Computed properties of La2HgSnO6 (R-3)

La2HgSnO6 was derived from La2ZnSnO6 (R-3) by replacing Zn by Hg.

How was it computed?
We optimised the atoms and lattice with plane-wave PBE in VASP, keeping the symmetry. For comparison we relaxed it with the machine-learned potential SevenNet-l3i5.

Computing times, on virtual CPUs of a shared server
Method | k-points | One run
PBE (VASP) | 7×7×7 | 3.7 min on 4 CPUs
SevenNet-l3i5 | n/a | under 1 s on 1 CPU
One run is the wall time to compute the 10-atom cell from scratch, at fixed geometry with those k-points, plus any analysis of its bands, orbitals and charges, which differs between methods.

Spin-orbit coupling is left out of the properties listed below, though the crystal holds Hg.

Where are the atoms?
{"space_group": "R-3 (No. 148, hexagonal axes)", "abc_angstrom": [6.094, 6.094, 14.474], "angles": [90, 90, 120], "sites": [["O", "18f", 0.2604, 0.2856, 0.0875], ["Hg", "3b", 0, 0, 0.5], ["Sn", "3a", 0, 0, 0], ["La", "6c", 0, 0, 0.2293]]}

La has 6 O at 2.36 to 2.65 Å; Sn has 6 O at 2.09 Å; Hg has 6 O at 2.42 Å.

What is known of its stability?
At 0 K, SevenNet-l3i5 finds no imaginary vibration in a supercell of 80 atoms.

What does the calculation predict?
Band gap (eV): PBE gives 1.51
Formation energy (eV/atom): PBE gives −2.229, SevenNet-l3i5 gives −2.208
Volume per atom (Å³): PBE gives 15.52, SevenNet-l3i5 gives 15.75
Bulk modulus (GPa): SevenNet-l3i5 gives 85
Harmonic-mean electron mass (m_e): PBE gives 0.492

In PBE the gap is indirect; the valence edge is mainly O p.